V4Cr3 (Cm)

The starting structure is a calculated one from the Alexandria database (agm005533759).

How was it computed?
Structure relaxed by r2SCAN in our DFT code. Also run on that structure: the hybrid HSE06 (our DFT code). Relaxed separately: PBEsol (our DFT code) and the machine-learned potential SevenNet-l3i5.

Computing times, on virtual CPUs of a shared AMD EPYC server
Method | k-points | One run
r2SCAN (our DFT code) | 14×14×6 | 2 min on 2 CPUs
r2SCAN (VASP) | 14×14×6 | not given
PBEsol (our DFT code) | 14×14×6 | 2.3 min on 1 CPU
r2SCAN+rVV10 (our DFT code) | 14×14×6 | 2.1 min on 1 CPU
MS-PBEl (VASP) | 14×14×6 | not given
HSE06 (our DFT code) | 13×13×6 | 3.2 min on 12 CPUs
SevenNet-l3i5 | n/a | under 1 s on 1 CPU
One run is the wall time to compute the 7-atom cell from scratch, at fixed geometry with those k-points, plus any analysis of its bands, orbitals and charges, which differs between methods.

The properties listed below are for a state with no moment on Cr. HSE06 tends to make a metal's bands too wide and its moments too large, so a GGA is often nearer to measurement. The density of states is a broadened average over interpolated bands, and can be 20% or more from the value at the Fermi level itself.

Where are the atoms?
The crystal is monoclinic (Cm). Its primitive cell in POSCAR format:
V4Cr3
1.0
4.6234 -1.4476 0.0038
4.6234 1.4476 0.0038
-0.9091 0 6.4455
V Cr
4 3
Direct
0.9995 0.9995 0.9997
0.862 0.862 0.5666
0.7196 0.7196 0.1531
0.2793 0.2793 0.8529
0.5744 0.5744 0.7108
0.4345 0.4345 0.2873
0.1402 0.1402 0.4298

What does the calculation predict?
Property | r2SCAN | HSE06 | PBEsol | SevenNet-l3i5
Formation energy (eV/atom) | 0.051 | n/a | −0.063 | −0.118
Volume per atom (Å³) | 12.33 | n/a | 12.07 | 12.49
Bulk modulus (GPa) | n/a | n/a | 231 | 219
Density of states at E_F (states/eV per atom) | 0.98 | 0.77 | 0.99 | n/a
Shear modulus (GPa) | n/a | n/a | 57 | 50
Debye temperature from elasticity (K) | n/a | n/a | 417 | 392
Highest phonon at Γ (cm⁻¹) | n/a | n/a | 323 | 277

It has no band gap in r2SCAN, and the states at the Fermi level are mainly V d and Cr d. It has none in HSE06 either.

What is known of its stability?
At 0 K, PBEsol finds no imaginary vibration at the zone centre. In r2SCAN it is unstable against its elements.